Relaxed structures: NbW2

Films of NbW2 with (010) faces were cut to different thicknesses. Each has the bulk's composition, and bare surfaces. Indices refer to the conventional cell of the ordered crystal (Fmmm). On the cubic axes of the simpler crystal in which Nb and W aren't told apart, (010) is of the type {110}. The in-plane lattice was held at the bulk's, and all atoms relaxed.

The (010) surface of NbW2 (Fmmm), 4.6 Å film, relaxed in PBE (VASP):
6
Lattice="3.2086 0 0 -1.6043 6.8501 0 0 0 15.2754" pbc="T T F"
Nb 0 0 6.469
W 1.604 2.27 6.638
W 0 4.58 6.638
W 0 2.27 8.637
W 1.604 4.58 8.637
Nb 1.604 0 8.807

The (010) surface of NbW2 (Fmmm), 6.8 Å film, relaxed in PBE (VASP):
9
Lattice="3.2086 0 0 -1.6043 6.8501 0 0 0 17.5508" pbc="T T F"
Nb 0 0 6.442
W 1.604 2.333 6.59
W 0 4.517 6.59
Nb 1.604 0 8.775
W 0 2.288 8.775
W 1.604 4.562 8.775
W 1.604 2.333 10.961
W 0 4.517 10.961
Nb 0 0 11.109

The (010) surface of NbW2 (Fmmm), 9.1 Å film, relaxed in PBE (VASP):
12
Lattice="3.2086 0 0 -1.6043 6.8501 0 0 0 19.8263" pbc="T T F"
Nb 0 0 6.463
W 1.604 2.334 6.6
W 0 4.516 6.6
Nb 1.604 0 8.757
W 0 2.303 8.771
W 1.604 4.547 8.771
Nb 0 0 11.069
W 1.604 2.303 11.055
W 0 4.547 11.055
W 0 2.334 13.227
W 1.604 4.516 13.227
Nb 1.604 0 13.363

The (010) surface of NbW2 (Fmmm), 11.4 Å film, relaxed in PBE (VASP):
15
Lattice="3.2086 0 0 -1.6043 6.8501 0 0 0 22.1017" pbc="T T F"
Nb 0 0 6.463
W 1.604 2.337 6.6
W 0 4.513 6.6
Nb 1.604 0 8.758
W 0 2.304 8.775
W 1.604 4.546 8.775
Nb 0 0 11.051
W 1.604 2.318 11.051
W 0 4.533 11.051
Nb 1.604 0 13.344
W 0 2.304 13.326
W 1.604 4.546 13.326
W 1.604 2.337 15.501
W 0 4.513 15.501
Nb 0 0 15.639
